Relaxed structures: SrPbCu2O2S2

In SrPbCu2O2S2, every S atom was replaced by Se or Te. Each began in the structure of SrPbCu2O2S2, and the atoms and the lattice relaxed within its symmetry.

SrPbCu2O2S2 (P3m1), relaxed in optB88-vdW (VASP):
{"group": "P3m1", "cell": {"a": 3.829, "c": 11.674}, "sites": [["Cu", "1c", "2/3", "1/3", 0.2291], ["Cu", "1c", "2/3", "1/3", 0.747], ["O", "1c", "2/3", "1/3", 0.0645], ["O", "1c", "2/3", "1/3", 0.5772], ["Pb", "1b", "1/3", "2/3", 0.4977], ["S", "1a", 0, 0, 0.2927], ["S", "1b", "1/3", "2/3", 0.7964], ["Sr", "1a", 0, 0, 0.9946]]}

SrPbCu2O2S2 (P3m1), relaxed in optPBE-vdW (VASP):
{"group": "P3m1", "cell": {"a": 3.857, "c": 11.795}, "sites": [["Cu", "1c", "2/3", "1/3", 0.2281], ["Cu", "1c", "2/3", "1/3", 0.7473], ["O", "1c", "2/3", "1/3", 0.0641], ["O", "1c", "2/3", "1/3", 0.5776], ["Pb", "1b", "1/3", "2/3", 0.4986], ["S", "1a", 0, 0, 0.2908], ["S", "1b", "1/3", "2/3", 0.7975], ["Sr", "1a", 0, 0, 0.9952]]}

SrPbCu2O2S2 (P3m1), relaxed in LDA (SIESTA):
{"group": "P3m1", "cell": {"a": 3.755, "c": 11.313}, "sites": [["Cu", "1c", "2/3", "1/3", 0.2297], ["Cu", "1c", "2/3", "1/3", 0.7481], ["O", "1c", "2/3", "1/3", 0.0643], ["O", "1c", "2/3", "1/3", 0.5776], ["Pb", "1b", "1/3", "2/3", 0.4953], ["S", "1a", 0, 0, 0.2962], ["S", "1b", "1/3", "2/3", 0.7949], ["Sr", "1a", 0, 0, 0.993]]}

SrPbCu2O2Se2 (P3m1), relaxed in rVV10 (our DFT code):
{"group": "P3m1", "cell": {"a": 3.948, "c": 12.141}, "sites": [["Cu", "1c", "2/3", "1/3", 0.2205], ["Cu", "1c", "2/3", "1/3", 0.7385], ["O", "1c", "2/3", "1/3", 0.0617], ["O", "1c", "2/3", "1/3", 0.5753], ["Pb", "1b", "1/3", "2/3", 0.5038], ["Se", "1a", 0, 0, 0.2949], ["Se", "1b", "1/3", "2/3", 0.8011], ["Sr", "1a", 0, 0, 0.0034]]}

SrPbCu2O2Se2 (P3m1), relaxed in optPBE-vdW (VASP):
{"group": "P3m1", "cell": {"a": 3.956, "c": 12.178}, "sites": [["Cu", "1c", "2/3", "1/3", 0.2207], ["Cu", "1c", "2/3", "1/3", 0.7381], ["O", "1c", "2/3", "1/3", 0.062], ["O", "1c", "2/3", "1/3", 0.5748], ["Pb", "1b", "1/3", "2/3", 0.5043], ["Se", "1a", 0, 0, 0.2947], ["Se", "1b", "1/3", "2/3", 0.8011], ["Sr", "1a", 0, 0, 0.0034]]}

SrPbCu2O2Se2 (P3m1), relaxed in LDA (SIESTA):
{"group": "P3m1", "cell": {"a": 3.875, "c": 11.603}, "sites": [["Cu", "1c", "2/3", "1/3", 0.221], ["Cu", "1c", "2/3", "1/3", 0.7396], ["O", "1c", "2/3", "1/3", 0.0602], ["O", "1c", "2/3", "1/3", 0.5749], ["Pb", "1b", "1/3", "2/3", 0.5024], ["Se", "1a", 0, 0, 0.2992], ["Se", "1b", "1/3", "2/3", 0.8006], ["Sr", "1a", 0, 0, 0.0011]]}

SrPbCu2O2Te2 (P3m1), relaxed in rVV10 (our DFT code):
{"group": "P3m1", "cell": {"a": 3.977, "c": 13.484}, "sites": [["Cu", "1c", "2/3", "1/3", 0.2073], ["Cu", "1c", "2/3", "1/3", 0.7173], ["O", "1c", "2/3", "1/3", 0.0645], ["O", "1c", "2/3", "1/3", 0.5714], ["Pb", "1b", "1/3", "2/3", 0.5121], ["Sr", "1a", 0, 0, 0.0174], ["Te", "1a", 0, 0, 0.3002], ["Te", "1b", "1/3", "2/3", 0.8089]]}

SrPbCu2O2Te2 (P3m1), relaxed in optB88-vdW (VASP):
{"group": "P3m1", "cell": {"a": 3.945, "c": 13.469}, "sites": [["Cu", "1c", "2/3", "1/3", 0.2074], ["Cu", "1c", "2/3", "1/3", 0.7168], ["O", "1c", "2/3", "1/3", 0.065], ["O", "1c", "2/3", "1/3", 0.5713], ["Pb", "1b", "1/3", "2/3", 0.5123], ["Sr", "1a", 0, 0, 0.0167], ["Te", "1a", 0, 0, 0.3009], ["Te", "1b", "1/3", "2/3", 0.8089]]}

SrPbCu2O2Te2 (P3m1), relaxed in optPBE-vdW (VASP):
{"group": "P3m1", "cell": {"a": 3.977, "c": 13.574}, "sites": [["Cu", "1c", "2/3", "1/3", 0.207], ["Cu", "1c", "2/3", "1/3", 0.7174], ["O", "1c", "2/3", "1/3", 0.0647], ["O", "1c", "2/3", "1/3", 0.5716], ["Pb", "1b", "1/3", "2/3", 0.5127], ["Sr", "1a", 0, 0, 0.0171], ["Te", "1a", 0, 0, 0.2999], ["Te", "1b", "1/3", "2/3", 0.8088]]}

SrPbCu2O2Se2 (P3m1), held on the lattice of SrPbCu2O2S2, relaxed in r2SCAN+rVV10 (our DFT code):
{"group": "P3m1", "cell": {"a": 3.793, "c": 11.538}, "sites": [["Cu", "1c", "2/3", "1/3", 0.2246], ["Cu", "1c", "2/3", "1/3", 0.7404], ["O", "1c", "2/3", "1/3", 0.0629], ["O", "1c", "2/3", "1/3", 0.5736], ["Pb", "1b", "1/3", "2/3", 0.4995], ["Se", "1a", 0, 0, 0.2996], ["Se", "1b", "1/3", "2/3", 0.7997], ["Sr", "1a", 0, 0, 0.9988]]}

SrPbCu2O2Se2 (P3m1), held on the lattice of SrPbCu2O2S2, relaxed in rVV10 (our DFT code):
{"group": "P3m1", "cell": {"a": 3.847, "c": 11.777}, "sites": [["Cu", "1c", "2/3", "1/3", 0.2224], ["Cu", "1c", "2/3", "1/3", 0.7402], ["O", "1c", "2/3", "1/3", 0.0612], ["O", "1c", "2/3", "1/3", 0.5744], ["Pb", "1b", "1/3", "2/3", 0.4996], ["Se", "1a", 0, 0, 0.2989], ["Se", "1b", "1/3", "2/3", 0.8029], ["Sr", "1a", 0, 0, 0.9996]]}

SrPbCu2O2Se2 (P3m1), held on the lattice of SrPbCu2O2S2, relaxed in optPBE-vdW (VASP):
{"group": "P3m1", "cell": {"a": 3.857, "c": 11.795}, "sites": [["Cu", "1c", "2/3", "1/3", 0.2231], ["Cu", "1c", "2/3", "1/3", 0.7397], ["O", "1c", "2/3", "1/3", 0.0617], ["O", "1c", "2/3", "1/3", 0.5737], ["Pb", "1b", "1/3", "2/3", 0.4996], ["Se", "1a", 0, 0, 0.2995], ["Se", "1b", "1/3", "2/3", 0.8024], ["Sr", "1a", 0, 0, 0.9995]]}
